Relaxed structures: Ba4ScSbTa2O12

A uniaxial stress strained Ba4ScSbTa2O12 along [110]. Positive strain is tensile. Indices refer to the conventional cell of the ordered crystal (P4/mmm). On the tetragonal axes of the simpler crystal in which Sb and Sc aren't told apart, [110] is of the type <100>. The atoms and the rest of the lattice relaxed, so that the only stress is the imposed one.

Ba4ScSbTa2O12 (P4/mmm), -2% uniaxial strain along [110], relaxed in PBEsol:
{"group": "Cmmm", "cell": {"a": 8.09, "b": 8.291, "c": 8.415}, "sites": [["Ba", "8m", 0.25, 0.25, 0.2393], ["O", "4g", 0.2436, 0.5, 0], ["O", "4h", 0.2498, 0, 0.5], ["O", "4i", 0, 0.2566, 0], ["O", "4j", 0, 0.2497, 0.5], ["O", "4k", 0, 0, 0.2693], ["O", "4l", 0, 0.5, 0.2663], ["Sb", "2a", 0, 0, 0], ["Sc", "2b", 0, 0.5, 0], ["Ta", "2c", 0, 0.5, 0.5], ["Ta", "2d", 0, 0, 0.5]]}

Ba4ScSbTa2O12 (P4/mmm), -1% uniaxial strain along [110], relaxed in PBEsol:
{"group": "Cmmm", "cell": {"a": 8.172, "b": 8.272, "c": 8.393}, "sites": [["Ba", "8m", 0.25, 0.25, 0.2393], ["O", "4g", 0.2435, 0.5, 0], ["O", "4h", 0.2497, 0, 0.5], ["O", "4i", 0, 0.2566, 0], ["O", "4j", 0, 0.2497, 0.5], ["O", "4k", 0, 0, 0.2691], ["O", "4l", 0, 0.5, 0.2661], ["Sb", "2a", 0, 0, 0], ["Sc", "2b", 0, 0.5, 0], ["Ta", "2c", 0, 0.5, 0.5], ["Ta", "2d", 0, 0, 0.5]]}

Ba4ScSbTa2O12 (P4/mmm), +1% uniaxial strain along [110], relaxed in PBEsol:
{"group": "Cmmm", "cell": {"a": 8.238, "b": 8.337, "c": 8.351}, "sites": [["Ba", "8m", 0.25, 0.25, 0.2393], ["O", "4g", 0.2434, 0.5, 0], ["O", "4h", 0.2497, 0, 0.5], ["O", "4i", 0, 0.2567, 0], ["O", "4j", 0, 0.2496, 0.5], ["O", "4k", 0, 0, 0.2686], ["O", "4l", 0, 0.5, 0.2657], ["Sb", "2a", 0, 0, 0], ["Sc", "2b", 0, 0.5, 0], ["Ta", "2c", 0, 0.5, 0.5], ["Ta", "2d", 0, 0, 0.5]]}

Ba4ScSbTa2O12 (P4/mmm), +2% uniaxial strain along [110], relaxed in PBEsol:
{"group": "Cmmm", "cell": {"a": 8.221, "b": 8.42, "c": 8.333}, "sites": [["Ba", "8m", 0.25, 0.25, 0.2392], ["O", "4g", 0.2434, 0.5, 0], ["O", "4h", 0.2496, 0, 0.5], ["O", "4i", 0, 0.2568, 0], ["O", "4j", 0, 0.2495, 0.5], ["O", "4k", 0, 0, 0.2685], ["O", "4l", 0, 0.5, 0.2656], ["Sb", "2a", 0, 0, 0], ["Sc", "2b", 0, 0.5, 0], ["Ta", "2c", 0, 0.5, 0.5], ["Ta", "2d", 0, 0, 0.5]]}

Ba4ScSbTa2O12 (P4/mmm), +2% uniaxial strain along [110], other dimensions held, relaxed in PBEsol:
{"group": "Cmmm", "cell": {"a": 8.255, "b": 8.42, "c": 8.373}, "sites": [["Ba", "8m", 0.25, 0.25, 0.2392], ["O", "4g", 0.2433, 0.5, 0], ["O", "4h", 0.2496, 0, 0.5], ["O", "4i", 0, 0.2569, 0], ["O", "4j", 0, 0.2495, 0.5], ["O", "4k", 0, 0, 0.2691], ["O", "4l", 0, 0.5, 0.2663], ["Sb", "2a", 0, 0, 0], ["Sc", "2b", 0, 0.5, 0], ["Ta", "2c", 0, 0.5, 0.5], ["Ta", "2d", 0, 0, 0.5]]}
